Computed properties of Al2Te2S (P1)

Al2Te2S was modelled from Al2Te3 (Cc) by replacing 33.3% of the Te by S in an ordered pattern.

r2SCAN: meta-GGA DFT (our DFT code), gave the structure
HSE06: hybrid DFT (VASP), at the r2SCAN geometry
PBEsol: plane-wave DFT (our DFT code), relaxed for itself

Computing times, on virtual CPUs of a shared AMD EPYC server
Method | k-points | One run
r2SCAN (our DFT code) | 5×5×4 | 2.7 min on 1 CPU
PBEsol (our DFT code) | 5×5×4 | 96 s on 1 CPU
r2SCAN+D3(BJ) (our DFT code) | 5×5×4 | 96 s on 1 CPU
HSE06 (VASP) | 3×3×2 | not given
One run is the wall time to compute the 10-atom cell from scratch, at fixed geometry with those k-points, plus any analysis of its bands, orbitals and charges, which differs between methods.

Spin-orbit coupling is left out of the properties listed below, though the crystal holds Te. The formation energy's elemental references include the S8 molecule.

Property | r2SCAN | HSE06 | PBEsol
Band gap (eV) | 1.75 | 2.12 | 1.25
Formation energy (eV/atom) | −0.742 | n/a | −0.570
Volume per atom (Å³) | 28.55 | n/a | 27.46
Mean static permittivity | 9.3 | n/a | n/a

In r2SCAN the gap is direct; the valence edge is mainly Te p; the conduction edge is mainly Al p.

At 0 K, r2SCAN finds no imaginary vibration at the zone centre. Its r2SCAN energy of mixing from Al2Te3 and Al2S3 in the Cc structure is +48 meV/atom.

{"space_group": "P1 (No. 1)", "abc_angstrom": [6.865, 7.026, 7.064], "angles": [61.94, 71.74, 81.39], "sites": [["Al", "1a", 0.9893, 0.1405, 0.9211], ["Al", "1a", 0.5191, 0.806, 0.0812], ["Al", "1a", 0.492, 0.5072, 0.7358], ["Al", "1a", 0.0174, 0.5203, 0.2], ["Te", "1a", 0.3647, 0.8396, 0.4407], ["Te", "1a", 0.8527, 0.1793, 0.2803], ["Te", "1a", 0.8976, 0.5102, 0.6081], ["S", "1a", 0.3762, 0.5273, 0.0757], ["Te", "1a", 0.3926, 0.1448, 0.7616], ["S", "1a", 0.8777, 0.8248, 0.9559]]}